Relaxed structures: KMgAgS2

One point defect at a time was put into KMgAgS2: Xe interstitial; O interstitial. The perfect cell has 40 atoms. Its lattice was held, and the atoms relaxed.

KMgAgS2 (P2/c), relaxed in HSE06:
{"group": "P2/c", "cell": {"a": 7.173, "b": 5.972, "c": 6.404, "beta": 105.08}, "sites": [["Ag", "2b", 0.5, 0.5, 0], ["K", "2e", 0, 0.2477, 0.25], ["Mg", "2f", 0.5, 0.0035, 0.75], ["S", "4g", 0.2845, 0.1932, 0.9388]]}

KMgAgS2 (P2/c), relaxed in PBEsol:
{"group": "P2/c", "cell": {"a": 7.112, "b": 5.714, "c": 6.316, "beta": 106.8}, "sites": [["Ag", "2b", 0.5, 0.5, 0], ["K", "2e", 0, 0.2699, 0.25], ["Mg", "2f", 0.5, 0.0031, 0.75], ["S", "4g", 0.2721, 0.1955, 0.927]]}

KMgAgS2 (P2/c), relaxed in r2SCAN+D3(BJ):
{"group": "P2/c", "cell": {"a": 7.163, "b": 5.863, "c": 6.137, "beta": 109.24}, "sites": [["Ag", "2b", 0.5, 0.5, 0], ["K", "2e", 0, 0.2656, 0.25], ["Mg", "2f", 0.5, 0.002, 0.75], ["S", "4g", 0.2721, 0.197, 0.9129]]}

A neutral Xe interstitial in KMgAgS2 (P2/c), 40-atom cell, relaxed in HSE06:
41
Lattice="-5.4685 5.9724 -6.2176 5.4685 5.9724 6.2176 8.8769 0 -6.1288" pbc="T T T"
S 5.05 4.933 -9.854
Xe 2.174 4.432 -8.21
Mg 5.734 6.137 -7.809
Mg -1.212 6.128 -7.675
S 3.882 7.345 -6.706
Ag 5.205 2.961 -6.283
Ag 5.378 9.07 -6.156
S 6.586 4.838 -5.899
S 6.83 10.876 -5.763
S -0.313 4.974 -5.727
Mg 4.716 5.996 -4.814
K 1.359 7.539 -4.785
K 8.557 1.366 -4.604
Mg -2.047 6.228 -4.635
K 8.569 7.823 -4.335
S 10.21 4.98 -3.555
S 2.841 4.95 -3.498
S 3.116 10.918 -3.303
K 1.655 1.739 -3.234
Ag 4.501 3.286 -3.226
Ag 4.475 9.006 -3.121
Ag -2.505 3.109 -3.02
S 5.812 7.064 -2.914
S 5.894 1.465 -2.768
S -1.187 7.4 -2.648
K 7.645 4.352 -1.69
Mg 3.948 6.115 -1.633
K 0.455 10.178 -1.552
Mg 11.221 5.98 -1.5
K 0.436 4.93 -1.227
S 2.205 7.365 -0.362
S 2.377 1.398 -0.333
S 9.328 7.001 -0.334
K 6.485 8.025 -0.134
Ag 3.766 3.271 -0.045
Ag 3.473 9.284 0.19
S 5.149 5.138 0.319
Mg 3.254 6.145 1.538
Mg 10.415 6.021 1.632
Ag 2.766 3.165 3.043
S 4.236 7.131 3.571

A neutral Xe interstitial in KMgAgS2 (P2/c), 40-atom cell, relaxed in PBEsol:
41
Lattice="-5.3364 5.7138 -6.003 5.3364 5.7138 6.003 8.888 0 -6.1192" pbc="T T T"
S 5.095 4.731 -9.89
Ag 6.331 3.012 -8.843
Xe 2.345 4.239 -8.09
Mg 5.751 5.896 -7.788
Mg -1.063 5.825 -7.449
S 3.862 7.034 -6.683
Ag 5.141 2.768 -6.154
Ag 5.419 8.667 -6.141
S 6.652 4.532 -5.947
S 6.908 10.387 -5.668
S -0.141 4.814 -5.457
K 8.473 1.59 -4.783
Mg 4.72 5.633 -4.84
K 8.512 7.479 -4.552
Mg -1.939 6.079 -4.499
K 1.468 7.487 -4.528
S 10.09 4.773 -3.715
S 2.793 4.7 -3.541
K 1.65 1.492 -3.387
Ag 4.642 8.502 -3.267
S 3.154 10.287 -3.253
Ag 4.45 3.102 -3.17
S 5.941 6.585 -2.962
S 5.948 1.402 -2.727
S -1.102 7.143 -2.447
K 7.6 4.096 -1.744
Mg 3.983 5.81 -1.673
Mg 11.086 5.71 -1.611
K 0.495 4.588 -1.317
K 0.568 9.869 -1.325
S 2.306 1.381 -0.467
S 2.241 7.094 -0.468
S 9.116 6.604 -0.434
K 6.341 7.793 -0.281
Ag 3.762 3.159 -0.109
S 5.206 4.923 0.362
Ag 3.396 8.944 0.462
Mg 10.313 5.691 1.491
Mg 3.216 5.914 1.478
Ag 2.707 3.082 2.948
S 4.162 6.854 3.567

A neutral Xe interstitial in KMgAgS2 (P2/c), 40-atom cell, relaxed in r2SCAN:
41
Lattice="-5.3733 5.9255 -5.9256 5.3733 5.9255 5.9256 8.99 0 -6.0762" pbc="T T T"
S 5.185 4.94 -9.788
Xe 2.386 4.36 -8.003
Mg 5.825 6.097 -7.689
Mg -1.039 6.096 -7.366
S 3.933 7.273 -6.626
Ag 5.247 2.884 -6.158
Ag 5.442 8.975 -6.068
S 6.683 4.729 -5.831
S 6.917 10.752 -5.649
S -0.153 4.973 -5.41
Mg 4.753 5.854 -4.783
K 8.589 1.513 -4.715
K 8.547 7.674 -4.553
K 1.499 7.661 -4.466
Mg -1.931 6.239 -4.417
S 10.273 4.938 -3.743
S 2.874 4.851 -3.476
K 1.64 1.562 -3.275
Ag 4.508 3.188 -3.163
S 3.191 10.757 -3.225
Ag 4.604 8.884 -3.142
S 5.911 6.927 -2.936
Ag -2.56 3.123 -2.841
S 5.992 1.442 -2.733
S -1.144 7.372 -2.386
K 7.66 4.304 -1.811
Mg 11.203 5.917 -1.648
Mg 4.027 6.036 -1.647
K 0.55 10.228 -1.311
K 0.493 4.759 -1.218
S 9.266 6.885 -0.518
S 2.267 7.343 -0.49
S 2.432 1.469 -0.405
K 6.492 8.064 -0.243
Ag 3.849 3.311 -0.056
Ag 3.523 9.238 0.196
S 5.241 5.162 0.365
Mg 10.391 5.922 1.424
Mg 3.255 6.159 1.452
Ag 2.739 3.169 2.904
S 4.143 7.147 3.537

A neutral Xe interstitial in KMgAgS2 (P2/c), 40-atom cell, relaxed in r2SCAN+D3(BJ):
41
Lattice="-5.2769 5.8634 -5.6701 5.2769 5.8634 5.6701 9.0449 0 -6.0103" pbc="T T T"
S 5.266 4.894 -9.637
Ag 6.499 3.1 -8.716
Xe 2.532 4.311 -7.767
Mg 5.892 6.037 -7.536
Mg -0.933 6.045 -7.087
S 3.98 7.212 -6.542
Ag 5.286 2.825 -6.025
Ag 5.501 8.884 -5.959
S 6.753 4.642 -5.712
S 6.986 10.639 -5.53
S -0.057 4.914 -5.144
K 8.604 1.575 -4.699
Mg 4.775 5.754 -4.736
K 8.565 7.581 -4.606
K 1.569 7.638 -4.295
Mg -1.853 6.171 -4.21
S 10.283 4.887 -3.866
S 2.901 4.758 -3.463
K 1.619 1.492 -3.208
S 3.204 10.635 -3.175
Ag 4.526 3.113 -3.109
Ag 4.639 8.788 -3.094
S 5.956 6.843 -2.938
S 6.043 1.412 -2.66
S -1.106 7.305 -2.185
K 7.661 4.251 -1.906
Mg 11.173 5.849 -1.766
Mg 4.07 5.961 -1.666
K 0.552 10.175 -1.255
K 0.511 4.638 -1.234
S 9.209 6.778 -0.685
S 2.271 7.267 -0.609
S 2.44 1.497 -0.413
K 6.506 8.027 -0.305
Ag 3.89 3.306 -0.078
Ag 3.526 9.141 0.11
S 5.28 5.146 0.364
Mg 10.339 5.84 1.252
Mg 3.234 6.122 1.351
Ag 2.69 3.138 2.77
S 4.084 7.094 3.452

A neutral O interstitial in KMgAgS2 (P2/c), 40-atom cell, relaxed in HSE06:
41
Lattice="-5.4685 5.9724 -6.2176 5.4685 5.9724 6.2176 8.8769 0 -6.1288" pbc="T T T"
S 4.724 4.848 -9.467
Ag 6.142 2.984 -9.194
Mg -1.524 5.99 -7.728
Mg 5.653 6.261 -7.695
K 2.145 4.398 -7.604
S 3.692 7.395 -6.675
Ag 5.218 9.133 -6.197
Ag 5.504 2.762 -6.121
O 6.243 5.768 -5.884
S -0.488 4.795 -5.801
S 6.748 10.873 -5.76
S 7.14 4.371 -5.586
K 8.363 7.3 -4.779
K 1.149 7.664 -4.79
Mg 4.754 6.272 -4.705
Mg -2.323 5.928 -4.614
K 8.476 1.367 -4.395
S 3.032 4.899 -3.656
S 2.939 10.83 -3.476
S 10.213 4.828 -3.428
Ag 4.424 3.039 -3.198
Ag 4.398 9.021 -3.072
S -1.254 7.152 -2.732
S 5.859 7.203 -2.696
S 5.788 1.176 -2.648
K 0.434 4.378 -1.879
K 7.552 4.417 -1.729
Mg 3.98 5.995 -1.634
K 0.399 10.491 -1.554
Mg 11.217 6.02 -1.522
S 2.124 7.103 -0.453
S 9.309 7.13 -0.383
S 2.074 1.099 -0.311
Ag 3.5 2.96 -0.056
Ag 3.542 8.939 0.001
S 4.984 4.767 0.271
K 6.687 7.308 1.383
Mg 3.148 5.938 1.473
Mg 10.298 5.985 1.598
Ag 2.79 3.011 3.052
S 4.203 7.116 3.376

A neutral O interstitial in KMgAgS2 (P2/c), 40-atom cell, relaxed in PBEsol:
41
Lattice="-5.3364 5.7138 -6.003 5.3364 5.7138 6.003 8.888 0 -6.1192" pbc="T T T"
S 4.755 4.594 -9.408
Ag 6.236 2.839 -9.047
Mg -1.416 5.727 -7.556
Mg 5.72 5.991 -7.63
K 2.215 4.169 -7.526
S 3.686 7.067 -6.674
Ag 5.247 8.723 -6.157
Ag 5.489 2.66 -6.076
O 6.336 5.634 -5.791
S 6.835 10.354 -5.657
S -0.333 4.557 -5.632
S 7.144 4.173 -5.473
Mg 4.769 6.025 -4.662
K 8.372 7.193 -4.711
K 1.227 7.37 -4.689
Mg -2.231 5.642 -4.497
K 8.483 1.419 -4.419
S 2.982 4.666 -3.683
S 10.122 4.593 -3.565
S 2.879 10.349 -3.527
Ag 4.443 2.904 -3.219
Ag 4.381 8.632 -3.062
S 5.837 1.12 -2.62
S -1.129 6.823 -2.611
S 5.892 6.91 -2.629
K 7.504 4.187 -1.781
K 0.487 4.071 -1.714
Mg 3.955 5.721 -1.647
Mg 11.164 5.741 -1.645
K 0.421 9.879 -1.544
S 9.171 6.815 -0.598
S 2.027 6.799 -0.533
S 1.999 1.062 -0.402
Ag 3.491 2.822 -0.092
Ag 3.507 8.54 -0.071
S 5.007 4.554 0.265
K 6.617 7.183 1.255
Mg 3.11 5.687 1.402
Mg 10.183 5.709 1.402
Ag 2.741 2.859 2.915
S 4.208 6.802 3.318

A neutral O interstitial in KMgAgS2 (P2/c), 40-atom cell, relaxed in r2SCAN:
41
Lattice="-5.3733 5.9255 -5.9256 5.3733 5.9255 5.9256 8.99 0 -6.0762" pbc="T T T"
S 4.856 4.778 -9.315
Ag 6.307 2.956 -8.983
Mg 5.775 6.217 -7.565
Mg -1.418 5.929 -7.464
K 2.266 4.367 -7.414
S 3.786 7.363 -6.619
Ag 5.346 9.055 -6.095
Ag 5.616 2.768 -6.001
O 6.336 5.753 -5.751
S 6.888 10.764 -5.594
S -0.384 4.721 -5.544
S 7.246 4.358 -5.422
K 8.454 7.327 -4.737
K 1.228 7.602 -4.669
Mg 4.816 6.256 -4.63
K 8.567 1.451 -4.376
Mg -2.256 5.861 -4.434
S 3.073 4.838 -3.683
S 10.284 4.768 -3.534
S 2.973 10.725 -3.511
Ag 4.49 3.013 -3.175
Ag 4.442 8.946 -3.034
S 5.849 1.168 -2.57
S -1.183 7.08 -2.559
S 5.917 7.155 -2.606
K 0.472 4.278 -1.801
K 7.61 4.386 -1.757
Mg 4.002 5.922 -1.647
Mg 11.289 5.978 -1.644
K 0.424 10.321 -1.534
S 2.099 7.036 -0.552
S 9.331 7.098 -0.603
S 2.053 1.098 -0.411
Ag 3.511 2.924 -0.122
Ag 3.526 8.848 -0.057
S 5.006 4.707 0.255
K 6.672 7.362 1.187
Mg 3.132 5.886 1.376
Mg 10.292 5.932 1.374
Ag 2.765 2.972 2.898
S 4.193 7.074 3.261

A neutral O interstitial in KMgAgS2 (P2/c), 40-atom cell, relaxed in r2SCAN+D3(BJ):
41
Lattice="-5.2769 5.8634 -5.6701 5.2769 5.8634 5.6701 9.0449 0 -6.0103" pbc="T T T"
S 4.94 4.708 -9.176
Ag 6.414 2.923 -8.795
Mg 5.848 6.148 -7.434
K 2.352 4.311 -7.257
Mg -1.322 5.855 -7.231
S 3.841 7.289 -6.544
Ag 5.417 8.952 -5.996
Ag 5.66 2.756 -5.892
O 6.402 5.718 -5.621
S 6.964 10.631 -5.436
S 7.295 4.32 -5.286
S -0.285 4.653 -5.322
K 8.508 7.311 -4.657
Mg 4.852 6.203 -4.553
K 1.296 7.51 -4.535
K 8.603 1.483 -4.378
Mg -2.187 5.789 -4.28
S 3.087 4.78 -3.679
S 10.295 4.705 -3.612
S 2.984 10.598 -3.529
Ag 4.514 2.985 -3.13
Ag 4.465 8.851 -3.002
S 5.877 1.157 -2.51
S 5.947 7.086 -2.527
S -1.123 6.991 -2.409
K 7.616 4.338 -1.756
K 0.503 4.208 -1.711
Mg 11.293 5.915 -1.736
Mg 4.009 5.851 -1.644
K 0.446 10.159 -1.499
S 9.292 7.033 -0.788
S 2.072 6.961 -0.625
S 2.034 1.093 -0.5
Ag 3.515 2.889 -0.187
Ag 3.507 8.747 -0.093
S 5.009 4.65 0.253
K 6.646 7.361 1.067
Mg 10.237 5.867 1.184
Mg 3.11 5.827 1.299
Ag 2.733 2.93 2.762
S 4.168 7.01 3.173
